Computed properties of Ge5SSe3Te (I4mm)

This crystal was built from Pb5SSe3Te (I4mm; itself made from PbSe by substitution) by replacing Pb by Ge.

r2SCAN: meta-GGA DFT (VASP), gave the structure
HSE06: hybrid DFT (VASP), at the r2SCAN geometry
PBEsol: plane-wave DFT (VASP), relaxed for itself
MACE-MPA-0: machine-learned potential, relaxed for itself

Computing times, on virtual CPUs of a shared Intel Xeon server
Method | k-points | One run
r2SCAN (VASP) | 7×7×7 | 6 min on 2 CPUs
PBEsol (VASP) | 7×7×7 | 4.9 min on 1 CPU
mBEEF (VASP) | 7×7×7 | 6.7 min on 2 CPUs
LAK (VASP) | 7×7×7 | 8.7 min on 1 CPU
HSE06 (VASP) | 4×4×4 | 20 min on 16 CPUs
MACE-MPA-0 | n/a | under 1 s on 1 CPU
One run is the wall time to compute the 10-atom cell from scratch, at fixed geometry with those k-points, plus any analysis of its bands, orbitals and charges, which differs between methods.

A machine-learned potential finds that this structure, once disturbed, distorts and gains at least 24 meV per atom. Spin-orbit coupling is left out of the properties listed below, though the crystal holds Te. The formation energy's elemental references include the S8 molecule.

Property | Method and value
Band gap (eV) | r2SCAN gives 0.34, HSE06 gives 0.53, PBEsol gives 0.09
Formation energy (eV/atom) | r2SCAN gives −0.104, PBEsol gives −0.190, MACE-MPA-0 gives −0.179
Volume per atom (Å³) | r2SCAN gives 23.37, PBEsol gives 22.31, MACE-MPA-0 gives 23.62
Harmonic-mean electron mass (m_e) | r2SCAN gives 0.209
Harmonic-mean hole mass (m_e) | r2SCAN gives 0.11

In r2SCAN the gap is indirect; the conduction edge is mainly Ge p.

At 0 K, MACE-MPA-0 finds it unstable, with imaginary vibration at the zone centre (down to 99i cm⁻¹).

Tetragonal, I4mm (No. 107), with a = 4.019 Å, c = 28.935 Å
S 2a (0, 0, 0.7032)
Se 2a (0, 0, 0.1057), 2a (0, 0, 0.9081), 2a (0, 0, 0.5069)
Te 2a (0, 0, 0.3048)
Ge 2a (0, 0, 0.9959), 2a (0, 0, 0.5953), 2a (0, 0, 0.1936), 2a (0, 0, 0.7865), 2a (0, 0, 0.4001)